Computed properties of Ru4AlGe3 (Im-3m)

Ru4AlGe3 was modelled from CoSi (Pm-3m) by replacing Co by Ru, then replacing Si by Ge, then replacing 25% of the Ge by Al in an ordered pattern.

The geometry is from PBE (420 eV cutoff) under symmetry constraints. Values from the machine-learned potential PET-OMAD-S follow a separate relaxation.

Computing times, on virtual CPUs of a shared Intel Xeon (Granite Rapids) server
Method | k-points | One run
PBE | 8×8×8 | 24 s on 1 CPU
PET-OMAD-S | n/a | under 1 s on 1 CPU
One run is the wall time to compute the 8-atom cell from scratch, at fixed geometry with those k-points, plus any analysis of its bands, orbitals and charges, which differs between methods.

The density of states is a broadened average over interpolated bands, and can be 20% or more from the value at the Fermi level itself. The orbitals' densities at the program's own Fermi level add up to more than the PBE density of states. Two such values in three are over 10% too low, and some by half.

Formation energy (eV/atom): PBE gives −0.354, PET-OMAD-S gives −0.436
Volume per atom (Å³): PBE gives 13.78, PET-OMAD-S gives 13.29
Bulk modulus (GPa): PBE gives 212, PET-OMAD-S gives 215
Density of states within 0.4 eV of E_F (states/eV per atom): PBE gives 0.33
Shear modulus (GPa): PBE gives 78, PET-OMAD-S gives 92
Debye temperature from elasticity (K): PBE gives 394, PET-OMAD-S gives 424

It has no band gap in PBE, and the states at the Fermi level are mainly Ru d.

At 0 K, PBE finds no imaginary vibration at the zone centre. Its PBE energy of mixing from RuGe and RuAl in the Pm-3m structure is −21 meV/atom.

The crystal is cubic (Im-3m). Its primitive cell in POSCAR format:
Ru4AlGe3
1.0
0 0 5.232
4.2719 -2.4664 1.744
4.2719 2.4664 -1.744
Al Ge Ru
1 3 4
Direct
0.5 0 0
0.5 0.5 0.5
0 0 0.5
0 0.5 0
0 0 0
0 0.5 0.5
0.5 0 0.5
0.5 0.5 0